Computed properties of Hf3Se (I-4)

The starting structure is a calculated one from the Alexandria database (agm003296521).

How was it computed?
PBEsol: plane-wave DFT (our DFT code), gave the structure
HSE06: hybrid DFT (our DFT code), at the PBEsol geometry
MACE-MPA-0: machine-learned potential, relaxed for itself
r2SCAN: meta-GGA DFT (VASP), at the PBEsol geometry

Computing times, on virtual CPUs of a shared AMD EPYC server
Method | k-points | One run
PBEsol (our DFT code) | 6×6×6 | 2.3 min on 2 CPUs
r2SCAN (VASP) | 6×6×6 | not given
MVS (VASP) | 6×6×6 | not given
HSE06 (our DFT code) | 6×6×6 | 2.9 min on 16 CPUs
MACE-MPA-0 | n/a | under 1 s on 1 CPU
One run is the wall time to compute the 16-atom cell from scratch, at fixed geometry with those k-points, plus any analysis of its bands, orbitals and charges, which differs between methods.

HSE06 tends to make a metal's bands too wide and its moments too large, so a GGA is often nearer to measurement. The density of states is a broadened average over interpolated bands, and can be 20% or more from the value at the Fermi level itself.

Where are the atoms?
data_Hf3Se
_symmetry_space_group_name_H-M 'I-4'
_symmetry_Int_Tables_number 82
_cell_length_a 10.849
_cell_length_b 10.849
_cell_length_c 5.282
_cell_angle_alpha 90
_cell_angle_beta 90
_cell_angle_gamma 90
loop_
_atom_site_label
_atom_site_fract_x
_atom_site_fract_y
_atom_site_fract_z
Se1 0.0353 0.2106 0.2736
Hf1 0.0205 0.1387 0.77
Hf2 0.396 0.085 0.03
Hf3 0.2169 0.3169 0.0023

What does the calculation predict?
Property | Method and value
Formation energy (eV/atom) | PBEsol gives −0.628, MACE-MPA-0 gives −0.576
Volume per atom (Å³) | PBEsol gives 19.43, MACE-MPA-0 gives 20.21
Bulk modulus (GPa) | MACE-MPA-0 gives 144
Density of states within 0.4 eV of E_F (states/eV per atom) | PBEsol gives 0.68, HSE06 gives 0.48, r2SCAN gives 0.60

It has no band gap in PBEsol, and the states at the Fermi level are mainly Hf d. It has none in HSE06 either.

What is known of its stability?
At 0 K, MACE-MPA-0 finds no imaginary vibration at the zone centre.